Relaxed structures: LaY3Ag2

Films of LaY3Ag2 with (110) faces were cut to different thicknesses. Each has the bulk's composition, and bare surfaces. Indices refer to the conventional cell of the ordered crystal (P4/mmm). The in-plane lattice was held at the bulk's, and all atoms relaxed.

The (110) surface of LaY3Ag2 (P4/mmm), 5.1 Å film, relaxed in r2SCAN (VASP):
12
Lattice="12.6946 0 0 0 5.1289 0 0 0 15.5314" pbc="T T F"
Y 2.714 0 6.503
Y 6.347 0 6.5
Y 9.981 0 6.503
Ag 4.503 2.564 6.721
Ag 8.192 2.564 6.721
La 0 2.564 6.786
La 0 0 8.745
Ag 4.503 0 8.811
Ag 8.192 0 8.811
Y 2.714 2.564 9.029
Y 6.347 2.564 9.031
Y 9.981 2.564 9.029

The (110) surface of LaY3Ag2 (P4/mmm), 5.1 Å film, relaxed in PBEsol (GPAW):
12
Lattice="12.3215 0 0 0 5.0555 0 0 0 15.5314" pbc="T T F"
Y 2.587 0 6.493
Y 6.161 0 6.485
Y 9.734 0 6.493
La 0 2.528 6.791
Ag 4.359 2.528 6.754
Ag 7.963 2.528 6.754
La 0 0 8.74
Ag 4.359 0 8.777
Ag 7.963 0 8.777
Y 2.587 2.528 9.038
Y 6.161 2.528 9.047
Y 9.734 2.528 9.038

The (110) surface of LaY3Ag2 (P4/mmm), 7.6 Å film, relaxed in r2SCAN (VASP):
18
Lattice="12.6946 0 0 0 5.1289 0 0 0 18.0627" pbc="T T F"
Y 6.347 0 6.43
Y 2.785 0 6.62
Y 9.91 0 6.62
Ag 4.498 2.564 6.642
Ag 8.197 2.564 6.642
La 0 2.564 6.674
La 0 0 9.031
Ag 4.636 0 9.031
Ag 8.059 0 9.031
Y 2.613 2.564 9.031
Y 6.347 2.564 9.031
Y 10.082 2.564 9.031
Y 2.785 0 11.443
Y 9.91 0 11.443
La 0 2.564 11.389
Ag 4.498 2.564 11.421
Ag 8.197 2.564 11.421
Y 6.347 0 11.633

The (110) surface of LaY3Ag2 (P4/mmm), 7.6 Å film, relaxed in PBEsol (GPAW):
18
Lattice="12.3215 0 0 0 5.0555 0 0 0 18.0627" pbc="T T F"
Y 6.161 0 6.457
Y 2.644 0 6.639
Y 9.677 0 6.639
La 0 2.528 6.66
Ag 4.344 2.528 6.677
Ag 7.977 2.528 6.677
La 0 0 9.031
Ag 4.465 0 9.031
Ag 7.857 0 9.031
Y 2.468 2.528 9.031
Y 6.161 2.528 9.031
Y 9.853 2.528 9.031
Y 2.644 0 11.424
Y 9.677 0 11.424
La 0 2.528 11.403
Ag 4.344 2.528 11.385
Ag 7.977 2.528 11.385
Y 6.161 0 11.605

The (110) surface of LaY3Ag2 (P4/mmm), 10.1 Å film, relaxed in r2SCAN (VASP):
24
Lattice="12.6946 0 0 0 5.1289 0 0 0 20.5941" pbc="T T F"
Y 2.769 0 6.534
Y 6.347 0 6.461
Y 9.926 0 6.534
La 0 2.564 6.571
Ag 4.504 2.564 6.647
Ag 8.19 2.564 6.647
La 0 0 8.779
Ag 4.521 0 8.955
Ag 8.173 0 8.955
Y 6.347 2.564 9.034
Y 2.679 2.564 9.055
Y 10.016 2.564 9.055
Y 2.679 0 11.539
Y 10.016 0 11.539
Y 6.347 0 11.56
Ag 4.521 2.564 11.639
Ag 8.173 2.564 11.639
La 0 2.564 11.815
Ag 4.504 0 13.947
Ag 8.19 0 13.947
La 0 0 14.024
Y 2.769 2.564 14.06
Y 6.347 2.564 14.133
Y 9.926 2.564 14.06

The (110) surface of LaY3Ag2 (P4/mmm), 10.1 Å film, relaxed in PBEsol (GPAW):
24
Lattice="12.3215 0 0 0 5.0555 0 0 0 20.5941" pbc="T T F"
Y 6.161 0 6.495
Y 2.635 0 6.567
Y 9.686 0 6.567
La 0 2.528 6.666
Ag 4.34 2.528 6.713
Ag 7.981 2.528 6.713
La 0 0 8.838
Ag 4.374 0 8.953
Ag 7.947 0 8.953
Y 2.538 2.528 9.092
Y 6.161 2.528 9.064
Y 9.783 2.528 9.092
Y 2.538 0 11.502
Y 6.161 0 11.53
Y 9.783 0 11.502
Ag 4.374 2.528 11.641
Ag 7.947 2.528 11.641
La 0 2.528 11.756
La 0 0 13.928
Ag 4.34 0 13.881
Ag 7.981 0 13.881
Y 2.635 2.528 14.027
Y 9.686 2.528 14.027
Y 6.161 2.528 14.099
